Relaxed structures: InGa3P4

In InGa3P4, every In atom was replaced by Al or Sb. Each began in the structure of InGa3P4, and the atoms and the lattice relaxed within its symmetry.

InGa3P4 (I-42m), relaxed in PBEsol (VASP):
{"group": "I-42m", "cell": {"a": 5.547, "c": 11.074}, "sites": [["Ga", "2b", 0, 0, 0.5], ["Ga", "4d", 0, 0.5, 0.25], ["In", "2a", 0, 0, 0], ["P", "8i", 0.2367, 0.2367, 0.6302]]}
